Tm2Co3Sn (P63/mmc)

The starting structure is that of Zr2Fe3Ga (P63/mmc), with Zr replaced by Tm, Fe replaced by Co, and Ga replaced by Sn.

Method
VASP relaxed the atoms and the lattice in PBE, with PBE PAW potentials (Co, Sn_d, Tm_3), a 520 eV cutoff, Gaussian smearing of 0.1 eV and 6×6×3 k-points along the computed cell's own vectors. The spins are collinear and spin–orbit coupling is left out, so no moment has an orbital part. An atom's moment is the part within a sphere round it, so the atoms' moments needn't add up to the cell's. In a test, such moments on V to Ni lay typically 0.2 to 0.4 μB from measured ordered moments. In a test, a search of spin orders like the one below ended with antiparallel spins for three in four known antiferromagnets, and with parallel ones for seven in eight ferromagnets.

Computing times, on virtual CPUs of a shared Intel Xeon server
Method | k-points | Work | Runs | Total CPU time
PBE (VASP) | 6×6×3 | 1 cell of 12 atoms, relaxed | 8 | 5.9 h
A total includes any relaxation, mostly from another method's geometry, and further runs for band edges, spin states, other properties or references, whose cells and meshes can differ.

The 4f electrons of Tm are frozen in the core, as in Tm³⁺, so no computed moment includes theirs. By Hund's rules the free ion has 7 μB, from spin and orbit together, and a crystal's field can lower that. The PBE formation energy is against the pure elements, each relaxed by the same method, and has no fitted corrections. In a test on known compounds, such values lay typically 0.05 eV per atom from measured enthalpies, and over 0.18 in one case of ten. It doesn't show whether the crystal is stable against other compounds.

Structure
The crystal is hexagonal (P63/mmc). Its 12-atom cell in POSCAR format:
Tm2Co3Sn
1.0
5.3385 0 0
-2.6693 4.6233 0
0 0 8.225
Co Sn Tm
6 2 4
Direct
0.8162 0.1838 0.25
0.8162 0.6324 0.25
0.3676 0.1838 0.25
0.1838 0.8162 0.75
0.1838 0.3676 0.75
0.6324 0.8162 0.75
0 0 0.5
0 0 0
0.3333 0.6667 0.4339
0.6667 0.3333 0.5661
0.6667 0.3333 0.9339
0.3333 0.6667 0.0661

Spin moments in μB, without the 4f electrons of Tm, in the same order of atoms:
PBE: 0.73 0.73 0.73 −0.73 −0.73 −0.73 0.00 0.00 −0.09 0.09 0.09 −0.09

Results
Net spin moment of the 12-atom cell, without the 4f electrons of Tm: PBE gives 0.00 μB
Formation energy: PBE gives −0.330 eV/atom
Volume: PBE gives 16.92 Å³ per atom

In PBE the state given has antiparallel spins that cancel, and no gap or one of under 0.1 eV. Its spins started with sizes of 2.5 μB on Co. The crystal was first relaxed from a start with parallel spins, and two other patterns of signs were then tried at that geometry. The lower lay 12 meV per atom of Co below the first state, so it was relaxed in its turn and is the one given. The first had no atom with a moment of 0.1 μB or more, with a net moment of 0.28 μB for this cell. An order that wasn't tried may lie lower. The relaxation kept the symmetry of the atoms and their starting spins. Any distortions of under 0.02 Å were then averaged out.